Relaxed structures: Cd5Se2Te3

In Cd5Se2Te3, one Se atom in 6 was replaced by P, Sb or I. All runs used one cell of 30 atoms, in which the atoms and the lattice relaxed.

Cd5Se2Te3 (Cm), relaxed in r2SCAN:
{"group": "Cm", "cell": {"a": 7.813, "b": 22.596, "c": 4.521, "beta": 125.34}, "sites": [["Cd", "2a", 0.4876, 0.5, 0.9876], ["Cd", "4b", 0.0185, 0.3996, 0.0185], ["Cd", "4b", 0.4879, 0.3069, 0.9879], ["Se", "4b", 0.2473, 0.4029, 0.7473], ["Te", "2a", 0.2522, 0, 0.7522], ["Te", "4b", 0.2514, 0.2001, 0.7514]]}

Cd5Se2Te3 (Cm), relaxed in PBEsol:
{"group": "Cm", "cell": {"a": 7.738, "b": 22.372, "c": 4.476, "beta": 125.32}, "sites": [["Cd", "2a", 0.0121, 0, 0.012], ["Cd", "4b", 0.0119, 0.1931, 0.0119], ["Cd", "4b", 0.4819, 0.1005, 0.9819], ["Se", "4b", 0.2528, 0.0971, 0.2528], ["Te", "2a", 0.2476, 0.5, 0.2476], ["Te", "4b", 0.2485, 0.2998, 0.2486]]}

P substituting for Se in Cd5Se2Te3 (Cm), 1 in 6, relaxed in r2SCAN:
30
Lattice="-4.4915 -0.0037 -6.371 -8.9687 0.0069 6.361 2.2431 11.2827 3.194" pbc="T T T"
Se -4.478 2.185 -4.767
Cd -6.734 2.258 -3.316
Cd -2.235 6.935 -3.109
Cd -2.235 11.266 -3.109
Te -6.757 0.007 -1.607
Te -6.738 4.516 -1.623
Te -2.234 4.516 -1.604
Se -2.229 9.086 -1.556
Cd -4.485 9.023 -0.106
Cd -8.99 4.381 0.082
Cd -4.493 4.354 0.075
Cd 0.016 4.374 0.1
Se -8.973 2.195 1.578
Se -4.494 2.186 1.595
Te -8.942 6.787 1.574
Te -4.509 6.758 1.581
Te -0.005 6.795 1.579
Te -8.939 11.266 1.582
Te -0.007 11.253 1.583
Cd -6.745 2.249 3.072
Cd -11.2 2.252 3.074
Cd -2.26 6.953 3.271
Cd -2.261 11.258 3.273
Cd -6.728 7.056 3.353
Cd -6.731 11.16 3.381
Te -6.728 4.534 4.731
P -6.723 9.088 4.79
Se -2.262 9.09 4.823
Cd -8.841 9.027 6.154
Cd -4.627 9.03 6.188

P substituting for Se in Cd5Se2Te3 (Cm), 1 in 6, relaxed in PBEsol:
30
Lattice="-4.4456 -0.0037 -6.3113 -8.8741 0.0064 6.2991 2.2206 11.1682 3.1637" pbc="T T T"
Se -4.43 2.161 -4.723
Cd -6.664 2.236 -3.284
Cd -2.212 6.865 -3.083
Cd -2.212 11.151 -3.084
Te -6.69 0.006 -1.594
Te -6.669 4.473 -1.609
Te -2.209 4.474 -1.59
Se -2.203 8.994 -1.54
Cd -4.437 8.928 -0.104
Cd -8.898 4.338 0.08
Cd -4.446 4.31 0.07
Cd 0.017 4.33 0.099
Se -8.879 2.171 1.561
Se -4.447 2.163 1.579
Te -8.844 6.717 1.558
Te -4.464 6.686 1.566
Te -0.005 6.724 1.563
Te -0.007 11.136 1.566
Te -8.841 11.151 1.565
Cd -11.081 2.23 3.047
Cd -6.675 2.228 3.045
Cd -2.237 6.883 3.238
Cd -2.238 11.143 3.239
Cd -6.658 6.982 3.319
Cd -6.66 11.048 3.344
Te -6.657 4.493 4.683
P -6.651 8.997 4.745
Se -2.24 8.998 4.78
Cd -8.748 8.932 6.099
Cd -4.577 8.937 6.135

Sb substituting for Se in Cd5Se2Te3 (Cm), 1 in 6, relaxed in r2SCAN:
30
Lattice="-4.5145 -0.002 -6.3622 -9.1021 0.0077 6.4138 2.2525 11.3705 3.188" pbc="T T T"
Se -4.51 2.208 -4.771
Cd -6.774 2.29 -3.316
Cd -2.269 6.985 -3.098
Cd -2.268 11.359 -3.102
Te -6.804 0.03 -1.613
Te -2.299 0.015 -1.574
Te -6.82 4.53 -1.577
Te -2.257 4.544 -1.612
Se -2.325 9.16 -1.564
Cd -4.55 9.089 -0.071
Cd -0.084 9.086 -0.083
Cd -4.561 0.024 0.105
Cd -9.037 0.108 0.139
Cd -4.524 4.372 0.062
Cd -0.002 4.408 0.085
Cd -9.078 4.462 0.122
Se -4.557 2.221 1.632
Te -4.538 6.784 1.568
Te -0.041 6.806 1.618
Te -9.082 6.854 1.64
Te -9.082 11.348 1.631
Se -9.086 2.298 1.654
Cd -6.818 2.239 3.102
Cd -11.355 2.275 3.117
Cd -6.764 6.89 3.315
Cd -2.305 6.954 3.293
Te -6.834 4.487 4.808
Sb -6.861 9.171 4.833
Se -2.253 9.16 4.784
Cd -4.464 9.092 6.275

Sb substituting for Se in Cd5Se2Te3 (Cm), 1 in 6, relaxed in PBEsol:
30
Lattice="-4.4655 -0.0012 -6.3072 -9.0015 0.0062 6.3571 2.2286 11.2558 3.1586" pbc="T T T"
Se -4.459 2.186 -4.732
Cd -6.697 2.27 -3.286
Cd -2.242 6.914 -3.072
Cd -2.239 11.244 -3.08
Te -6.73 0.03 -1.603
Te -2.273 0.012 -1.562
Te -6.747 4.487 -1.564
Te -2.232 4.5 -1.6
Se -2.295 9.068 -1.551
Cd -4.5 8.996 -0.072
Cd -0.082 8.99 -0.075
Cd -4.512 0.024 0.103
Cd -8.938 0.106 0.13
Cd -4.474 4.327 0.059
Cd -8.981 4.418 0.121
Cd 0 4.364 0.082
Se -4.507 2.199 1.619
Se -8.987 2.273 1.636
Te -4.487 6.714 1.55
Te -0.04 6.734 1.604
Te -8.98 6.781 1.627
Te -8.979 11.235 1.613
Cd -11.228 2.249 3.091
Cd -6.745 2.218 3.078
Cd -6.688 6.823 3.279
Cd -2.28 6.883 3.265
Se -2.233 9.068 4.741
Te -6.759 4.448 4.761
Sb -6.785 9.081 4.79
Cd -4.418 8.996 6.227

I substituting for Se in Cd5Se2Te3 (Cm), 1 in 6, relaxed in r2SCAN:
30
Lattice="-4.5708 0.0014 -6.4287 -9.1656 -0.001 6.4458 2.285 11.4346 3.2121" pbc="T T T"
Cd -4.596 0.019 -6.31
Se -4.587 2.241 -4.821
Cd -6.85 2.301 -3.347
Cd -2.317 6.992 -3.089
Te -6.823 0.008 -1.636
Te -2.29 0.051 -1.611
Te -6.856 4.547 -1.588
Te -2.296 4.553 -1.629
Se -2.349 9.211 -1.617
Cd -9.138 0.327 -0.102
Cd -4.6 9.147 -0.125
Cd -4.563 0.062 0.107
Cd -9.133 4.44 0.077
Cd -4.557 4.419 0.081
Cd -0.04 4.414 0.066
Cd -0.336 9.143 0.097
Se -4.568 2.25 1.639
Te -9.206 6.847 1.626
Te -0.007 6.819 1.623
Te -4.534 6.863 1.582
Se -9.165 2.286 1.659
Cd -11.487 2.303 3.072
Cd -6.85 2.282 3.059
Cd -6.849 6.689 3.137
Cd -2.283 6.949 3.329
Te -6.915 0.024 4.82
I -6.881 9.199 4.844
Se -2.237 9.209 4.774
Te -6.88 4.489 4.868
Cd -4.229 9.141 6.491

I substituting for Se in Cd5Se2Te3 (Cm), 1 in 6, relaxed in PBEsol:
30
Lattice="-4.526 0.0017 -6.367 -9.0686 -0.0013 6.3789 2.2627 11.3089 3.1807" pbc="T T T"
Cd -4.551 0.019 -6.255
Se -4.542 2.216 -4.773
Cd -6.783 2.275 -3.311
Cd -2.294 6.917 -3.063
Te -6.752 0.006 -1.622
Te -2.265 0.052 -1.596
Te -6.783 4.5 -1.577
Te -2.273 4.507 -1.613
Se -2.324 9.112 -1.6
Cd -9.045 0.305 -0.095
Cd -4.556 9.044 -0.123
Cd -4.516 0.059 0.098
Cd -9.037 4.387 0.071
Cd -4.512 4.371 0.077
Cd -0.039 4.365 0.063
Cd -0.313 9.04 0.084
Se -4.52 2.224 1.622
Se -9.069 2.257 1.644
Te -0.004 6.74 1.605
Te -9.113 6.767 1.605
Te -4.484 6.785 1.565
Cd -11.369 2.28 3.04
Cd -6.777 2.261 3.033
Cd -6.778 6.632 3.108
Cd -2.257 6.875 3.29
Se -2.213 9.109 4.725
Te -6.844 0.025 4.771
Te -6.806 4.446 4.82
I -6.807 9.101 4.798
Cd -4.203 9.038 6.414
